Relaxed structures: AlB2P2As

Films of AlB2P2As with (11-20) faces were cut to different thicknesses. Each has the bulk's composition, and bare surfaces. Indices refer to the conventional cell of the ordered crystal (P3m1). The in-plane lattice was held at the bulk's, and all atoms relaxed.

The (11-20) surface of AlB2P2As (P3m1), 5.0 Å film, relaxed in PBEsol:
18
Lattice="8.9798 0 0 0 5.7932 0 0 0 16.3338" pbc="T T F"
As 7.207 2.783 5.958
P 0.862 1.038 6.471
P 3.395 4.892 6.454
Al 5.747 4.628 6.636
B 0.025 2.729 6.937
B 2.714 0.835 6.998
B 0.253 0.095 8.167
As 7.131 0.114 8.167
P 3.583 2.116 8.167
Al 6.076 2.256 8.167
P 0.835 3.988 8.167
B 2.835 3.967 8.167
B 2.714 0.835 9.336
B 0.025 2.729 9.397
Al 5.747 4.628 9.698
P 0.862 1.038 9.863
P 3.395 4.892 9.88
As 7.207 2.783 10.376

The (11-20) surface of AlB2P2As (P3m1), 6.7 Å film, relaxed in PBEsol:
24
Lattice="8.9798 0 0 0 5.7932 0 0 0 18.0008" pbc="T T F"
As 7.224 2.741 5.768
Al 5.837 4.618 6.493
P 3.43 4.909 6.536
P 0.827 1.016 6.577
B 0.016 2.759 6.87
B 2.701 0.853 7.002
Al 5.99 2.102 7.871
As 7.059 0.004 8.123
B 0.154 0.022 8.184
P 3.546 2.079 8.172
P 0.804 3.935 8.184
B 2.822 3.928 8.177
P 0.804 1.039 9.817
B 2.822 1.032 9.824
B 0.154 2.918 9.816
P 3.546 4.976 9.829
As 7.059 2.901 9.878
Al 5.99 4.998 10.13
B 2.701 3.749 10.999
B 0.016 5.656 11.131
P 0.827 3.913 11.424
Al 5.837 1.722 11.507
P 3.43 2.012 11.465
As 7.224 5.637 12.233

The (11-20) surface of AlB2P2As (P3m1), 8.3 Å film, relaxed in PBEsol:
30
Lattice="8.9798 0 0 0 5.7932 0 0 0 19.6677" pbc="T T F"
As 7.244 2.692 5.718
Al 5.834 4.568 6.417
P 0.845 1.013 6.545
P 3.433 4.894 6.539
B 0.007 2.746 6.855
B 2.704 0.835 7.015
Al 5.996 2.089 7.838
As 7.082 5.79 7.977
B 0.187 0.044 8.192
P 3.546 2.078 8.193
P 0.787 3.931 8.187
B 2.79 3.929 8.189
P 0.806 1.028 9.834
B 2.842 1.023 9.834
B 0.161 2.946 9.834
As 7.048 2.872 9.834
P 3.415 4.881 9.834
Al 5.839 4.93 9.834
B 0.187 0.044 11.476
P 3.546 2.078 11.474
P 0.787 3.931 11.48
B 2.79 3.929 11.479
As 7.082 5.79 11.69
Al 5.996 2.089 11.83
B 2.704 0.835 12.653
B 0.007 2.746 12.812
P 0.845 1.013 13.123
P 3.433 4.894 13.128
Al 5.834 4.568 13.251
As 7.244 2.692 13.95

The (11-20) surface of AlB2P2As (P3m1), 10.0 Å film, relaxed in PBEsol:
36
Lattice="8.9798 0 0 0 5.7932 0 0 0 21.3346" pbc="T T F"
As 7.28 2.706 5.665
Al 5.838 4.555 6.389
P 0.852 1.007 6.575
P 3.442 4.887 6.574
B 0.005 2.737 6.861
B 2.708 0.827 7.04
Al 5.997 2.093 7.745
As 7.083 0.001 7.943
B 0.177 0.025 8.198
P 3.552 2.064 8.211
P 0.787 3.916 8.196
B 2.79 3.908 8.205
As 7.06 2.863 9.73
P 0.799 1.018 9.83
B 2.811 1.01 9.84
P 3.422 4.874 9.844
Al 5.83 4.909 9.757
B 0.181 2.946 9.854
B 0.181 0.05 11.481
P 3.422 1.978 11.491
P 0.799 3.914 11.505
B 2.811 3.907 11.494
Al 5.83 2.012 11.578
As 7.06 5.759 11.605
P 0.787 1.02 13.138
B 2.79 1.011 13.13
B 0.177 2.922 13.137
P 3.552 4.961 13.124
As 7.083 2.898 13.392
Al 5.997 4.989 13.59
B 2.708 3.724 14.295
B 0.005 5.633 14.474
P 3.442 1.99 14.761
P 0.852 3.903 14.76
Al 5.838 1.659 14.946
As 7.28 5.603 15.67
